Relaxed structures: Ru5Pt3

The amount of Au in Ru5Pt3 was varied, by putting it in place of one Pt atom (site 1 of 2) in cells of 32 and 16 atoms. In each cell the atoms and the lattice relaxed.

Au substituting for Pt (site 1 of 2) in Ru5Pt3 (C2), 8.33% Au, relaxed in PBEsol (VASP):
32
Lattice="1.6724 4.7145 -5.1898 1.6724 -4.7145 -5.1898 -9.1586 0 -0.004" pbc="T T T"
Pt 0.822 -0.23 -9.704
Ru -1.661 -1.004 -9.022
Ru -4.129 -0.191 -8.4
Ru -6.646 -0.979 -7.782
Ru -2.088 1.378 -7.756
Ru -4.612 -2.545 -7.192
Ru -0.013 -0.187 -7.184
Ru -4.606 2.167 -7.183
Ru 2.103 -3.345 -6.535
Ru -2.481 -0.957 -6.544
Ru 2.099 1.368 -6.533
Pt -0.364 -2.572 -5.87
Pt -4.956 -0.221 -5.866
Pt -0.371 2.138 -5.865
Au -2.907 -3.301 -5.192
Pt 1.672 -0.943 -5.19
Pt -2.907 1.413 -5.192
Pt 1.672 3.765 -5.19
Pt -5.45 -2.572 -4.514
Pt -0.858 -0.221 -4.517
Pt -5.443 2.138 -4.519
Ru -7.912 1.368 -3.85
Ru -7.917 -3.345 -3.849
Ru -3.333 -0.957 -3.839
Ru -1.202 -2.545 -3.191
Ru -5.801 -0.187 -3.2
Ru -1.208 2.167 -3.201
Ru 0.833 -0.979 -2.601
Ru -3.726 1.378 -2.628
Ru -1.685 -0.191 -1.984
Ru -4.152 -1.004 -1.362
Pt -6.635 -0.23 -0.679

Au substituting for Pt (site 1 of 2) in Ru5Pt3 (C2), 16.7% Au, relaxed in PBEsol (VASP):
16
Lattice="0 -4.7136 0 -4.5899 2.3568 -0.0031 -1.2399 2.3568 -10.4042" pbc="T T T"
Pt -3.78 2.118 -9.719
Ru -1.678 -0.968 -9.033
Ru -4.114 -0.19 -8.391
Ru -2.085 1.375 -7.761
Ru -4.606 2.167 -7.195
Ru -2.483 -0.993 -6.551
Pt -4.963 -0.215 -5.875
Pt -2.915 1.415 -5.204
Pt -0.867 -0.215 -4.532
Ru -3.346 -0.993 -3.856
Ru -1.224 -2.546 -3.212
Ru -3.744 1.375 -2.646
Ru -1.715 -0.19 -2.016
Ru -4.152 -0.968 -1.375
Pt -2.05 -2.595 -0.688
Au 0 -0.932 0
